Relaxed structures: Ni3GaTe2

The amount of Sn in a sheet of Ni3GaTe2 was varied, by putting it in place of one Ga atom in cells of 54 and 24 atoms. In each cell the atoms and the in-plane lattice relaxed.

A sheet of Ni3GaTe2, relaxed in r2SCAN:
6
Lattice="3.9566 0 0 -1.9783 3.4265 0 0 0 18.13" pbc="T T F"
Te 0 2.284 6.575
Ni 0 0 7.764
Ga 1.978 1.142 9.065
Ni 0 2.284 9.065
Ni 0 0 10.366
Te 0 2.284 11.555

A sheet of Ni3GaTe2, relaxed in PBEsol:
6
Lattice="3.935 0 0 -1.9675 3.4078 0 0 0 18.13" pbc="T T F"
Te 0 2.272 6.587
Ni 0 0 7.77
Ga 1.968 1.136 9.065
Ni 0 2.272 9.065
Ni 0 0 10.36
Te 0 2.272 11.543

A sheet of Ni3GaTe2, relaxed in HSE12s:
6
Lattice="3.946 0 0 -1.973 3.4173 0 0 0 18.13" pbc="T T F"
Te 0 2.278 6.602
Ni 0 0 7.721
Ga 1.973 1.139 9.065
Ni 0 2.278 9.065
Ni 0 0 10.409
Te 0 2.278 11.528

A sheet of Ni3GaTe2, relaxed in HSE06:
6
Lattice="3.9497 0 0 -1.9748 3.4205 0 0 0 18.13" pbc="T T F"
Te 0 2.28 6.59
Ni 0 0 7.73
Ga 1.975 1.14 9.065
Ni 0 2.28 9.065
Ni 0 0 10.4
Te 0 2.28 11.54

Sn substituting for Ga in a sheet of Ni3GaTe2, 11.1% Sn, relaxed in r2SCAN:
54
Lattice="11.9346 0 0 -5.9673 10.3357 0 0 0 18.13" pbc="T T F"
Te -0.023 2.31 6.573
Te 4.001 2.31 6.573
Te 7.956 2.299 6.579
Te -1.991 5.741 6.579
Te 5.969 5.741 6.579
Te 1.989 5.764 6.575
Te -3.978 9.161 6.573
Te 0.019 9.177 6.575
Te 3.96 9.177 6.575
Ni 1.989 3.476 7.742
Ni -1.962 10.32 7.742
Ni 5.94 10.32 7.742
Ni 7.956 0 7.762
Ni 5.991 3.459 7.755
Ni 9.922 3.459 7.755
Ni 0 6.891 7.762
Ni 3.978 6.891 7.762
Ni 7.956 6.863 7.755
Sn 1.989 1.148 9.065
Ga 5.991 1.131 9.065
Ga 9.922 1.131 9.065
Ni 7.956 2.299 9.065
Ni -0.093 2.35 9.065
Ni 4.071 2.35 9.065
Ga 0.004 4.623 9.065
Ga 3.975 4.623 9.065
Ga 7.956 4.594 9.065
Ni -1.991 5.741 9.065
Ni 5.969 5.741 9.065
Ni 1.989 5.75 9.065
Ga -1.962 8.027 9.065
Ga 1.989 8.039 9.065
Ga 5.94 8.027 9.065
Ni -3.978 9.08 9.065
Ni 0.007 9.183 9.065
Ni 3.971 9.183 9.065
Ni 7.956 0 10.368
Ni 1.989 3.476 10.388
Ni 5.991 3.459 10.375
Ni 9.922 3.459 10.375
Ni 0 6.891 10.368
Ni 3.978 6.891 10.368
Ni 7.956 6.863 10.375
Ni -1.962 10.32 10.388
Ni 5.94 10.32 10.388
Te -0.023 2.31 11.557
Te 4.001 2.31 11.557
Te 7.956 2.299 11.551
Te -1.991 5.741 11.551
Te 5.969 5.741 11.551
Te 1.989 5.764 11.555
Te -3.978 9.161 11.557
Te 0.019 9.177 11.555
Te 3.96 9.177 11.555

Sn substituting for Ga in a sheet of Ni3GaTe2, 11.1% Sn, relaxed in PBEsol:
54
Lattice="11.8618 0 0 -5.9309 10.2726 0 0 0 18.13" pbc="T T F"
Te -0.023 2.296 6.584
Te 3.977 2.296 6.584
Te 7.908 2.284 6.588
Te -1.978 5.707 6.588
Te 1.977 5.73 6.584
Te 5.932 5.707 6.588
Te -3.954 9.104 6.584
Te 0.02 9.12 6.584
Te 3.934 9.12 6.584
Ni 1.977 3.457 7.746
Ni -1.949 10.256 7.746
Ni 5.903 10.256 7.746
Ni 7.908 0.001 7.765
Ni 5.954 3.437 7.758
Ni 9.862 3.437 7.758
Ni -0.001 6.848 7.765
Ni 3.955 6.848 7.765
Ni 7.908 6.822 7.758
Sn 1.977 1.141 9.065
Ga 5.955 1.124 9.065
Ga 9.861 1.124 9.065
Ni -0.091 2.335 9.065
Ni 4.045 2.335 9.065
Ni 7.908 2.287 9.065
Ga 0.003 4.595 9.065
Ga 3.951 4.595 9.065
Ga 7.908 4.566 9.065
Ni -1.98 5.705 9.065
Ni 1.977 5.716 9.065
Ni 5.934 5.705 9.065
Ga -1.95 7.978 9.065
Ga 1.977 7.99 9.065
Ga 5.904 7.978 9.065
Ni -3.954 9.026 9.065
Ni 0.008 9.127 9.065
Ni 3.946 9.127 9.065
Ni 7.908 0.001 10.365
Ni 5.954 3.437 10.372
Ni 9.862 3.437 10.372
Ni 1.977 3.457 10.384
Ni -0.001 6.848 10.365
Ni 3.955 6.848 10.365
Ni 7.908 6.822 10.372
Ni -1.949 10.256 10.384
Ni 5.903 10.256 10.384
Te -0.023 2.296 11.547
Te 3.977 2.296 11.547
Te 7.908 2.284 11.542
Te -1.978 5.707 11.542
Te 1.977 5.73 11.546
Te 5.932 5.707 11.542
Te -3.954 9.104 11.547
Te 0.02 9.12 11.546
Te 3.934 9.12 11.546

Sn substituting for Ga in a sheet of Ni3GaTe2, 11.1% Sn, relaxed in HSE06:
54
Lattice="11.9251 0 0 -5.9625 10.3274 0 0 0 18.13" pbc="T T F"
Te -0.027 2.31 6.591
Te 4.002 2.31 6.591
Te 7.95 2.307 6.6
Te -1.998 5.731 6.6
Te 5.973 5.731 6.6
Te 1.988 5.767 6.596
Te -3.975 9.149 6.591
Te 0.025 9.165 6.596
Te 3.95 9.165 6.596
Ni 1.988 3.468 7.714
Ni 5.989 3.458 7.739
Ni 9.911 3.458 7.739
Ni 0.004 6.887 7.743
Ni 3.971 6.887 7.743
Ni 7.95 6.854 7.739
Ni -1.965 10.314 7.714
Ni 1.988 10.323 7.743
Ni 5.94 10.314 7.714
Sn 1.988 1.147 9.065
Ga 5.981 1.129 9.065
Ga 9.919 1.129 9.065
Ni -0.085 2.344 9.065
Ni 4.06 2.344 9.065
Ni 7.95 2.29 9.065
Ga 0.007 4.615 9.065
Ga 3.968 4.615 9.065
Ga 7.95 4.59 9.065
Ni -1.983 5.74 9.065
Ni 1.988 5.741 9.065
Ni 5.958 5.74 9.065
Ga -1.962 8.025 9.065
Ga 1.988 8.032 9.065
Ga 5.937 8.025 9.065
Ni -3.975 9.081 9.065
Ni 0.003 9.178 9.065
Ni 3.972 9.178 9.065
Ni 1.988 3.468 10.416
Ni 5.989 3.458 10.391
Ni 9.911 3.458 10.391
Ni 0.004 6.887 10.387
Ni 3.971 6.887 10.387
Ni 7.95 6.854 10.391
Ni -1.965 10.314 10.416
Ni 1.988 10.323 10.387
Ni 5.94 10.314 10.416
Te -0.027 2.31 11.539
Te 4.002 2.31 11.539
Te 7.95 2.307 11.53
Te -1.998 5.731 11.53
Te 5.973 5.731 11.53
Te 1.988 5.767 11.534
Te -3.975 9.149 11.539
Te 0.025 9.165 11.534
Te 3.95 9.165 11.534

Sn substituting for Ga in a sheet of Ni3GaTe2, 25% Sn, relaxed in r2SCAN:
24
Lattice="7.9902 0 0 -3.9951 6.9197 0 0 0 18.13" pbc="T T F"
Te -0.014 2.315 6.564
Te 4.009 2.315 6.564
Te -1.998 5.75 6.564
Te 1.998 5.766 6.56
Ni -1.998 3.46 7.735
Ni 1.998 3.482 7.741
Ni 0.019 6.909 7.741
Ni 3.976 6.909 7.741
Ga 5.993 1.123 9.065
Sn 1.998 1.153 9.065
Ni -0.084 2.355 9.065
Ni 4.079 2.355 9.065
Ga 0.026 4.628 9.065
Ga 3.969 4.628 9.065
Ni -1.998 5.67 9.065
Ni 1.998 5.766 9.065
Ni -1.998 3.46 10.395
Ni 1.998 3.482 10.389
Ni 0.019 6.909 10.389
Ni 3.976 6.909 10.389
Te -0.014 2.315 11.566
Te 4.009 2.315 11.566
Te -1.998 5.75 11.566
Te 1.998 5.766 11.57

Sn substituting for Ga in a sheet of Ni3GaTe2, 25% Sn, relaxed in PBEsol:
24
Lattice="7.944 0 0 -3.972 6.8797 0 0 0 18.13" pbc="T T F"
Te -0.014 2.301 6.577
Te 3.986 2.301 6.577
Te -1.986 5.717 6.577
Te 1.986 5.733 6.571
Ni -1.986 3.44 7.741
Ni 1.986 3.463 7.746
Ni 0.02 6.868 7.746
Ni 3.952 6.868 7.746
Sn 1.986 1.147 9.065
Ga 5.958 1.117 9.065
Ni -0.082 2.341 9.065
Ni 4.054 2.341 9.065
Ga 0.026 4.601 9.065
Ga 3.946 4.601 9.065
Ni -1.986 5.638 9.065
Ni 1.986 5.733 9.065
Ni -1.986 3.44 10.389
Ni 1.986 3.463 10.384
Ni 0.02 6.868 10.384
Ni 3.952 6.868 10.384
Te -0.014 2.301 11.553
Te 3.986 2.301 11.553
Te -1.986 5.717 11.553
Te 1.986 5.733 11.559

Sn substituting for Ga in a sheet of Ni3GaTe2, 25% Sn, relaxed in HSE12s:
24
Lattice="7.9849 0 0 -3.9924 6.9151 0 0 0 18.13" pbc="T T F"
Te -0.021 2.317 6.6
Te 4.014 2.317 6.6
Te -1.996 5.738 6.6
Te 1.996 5.763 6.608
Ni -1.996 3.458 7.712
Ni 1.996 3.467 7.695
Ni 0.008 6.91 7.695
Ni 3.984 6.91 7.695
Ga 5.989 1.119 9.065
Sn 1.996 1.153 9.065
Ni -0.077 2.35 9.065
Ni 4.07 2.35 9.065
Ga 0.029 4.627 9.065
Ga 3.964 4.627 9.065
Ni -1.996 5.673 9.065
Ni 1.996 5.763 9.065
Ni -1.996 3.458 10.418
Ni 1.996 3.467 10.435
Ni 0.008 6.91 10.435
Ni 3.984 6.91 10.435
Te -0.021 2.317 11.53
Te 4.014 2.317 11.53
Te -1.996 5.738 11.53
Te 1.996 5.763 11.522

Sn substituting for Ga in a sheet of Ni3GaTe2, 25% Sn, relaxed in HSE06:
24
Lattice="7.9817 0 0 -3.9909 6.9124 0 0 0 18.13" pbc="T T F"
Te -0.017 2.314 6.582
Te 4.008 2.314 6.582
Te -1.995 5.74 6.582
Te 1.995 5.76 6.586
Ni -1.995 3.456 7.716
Ni 1.995 3.469 7.711
Ni 0.011 6.906 7.711
Ni 3.98 6.906 7.711
Ga 5.986 1.121 9.065
Sn 1.995 1.152 9.065
Ni -0.078 2.349 9.065
Ni 4.069 2.349 9.065
Ga 0.027 4.624 9.065
Ga 3.964 4.624 9.065
Ni -1.995 5.67 9.065
Ni 1.995 5.76 9.065
Ni -1.995 3.456 10.414
Ni 1.995 3.469 10.419
Ni 0.011 6.906 10.419
Ni 3.98 6.906 10.419
Te -0.017 2.314 11.548
Te 4.008 2.314 11.548
Te -1.995 5.74 11.548
Te 1.995 5.76 11.544
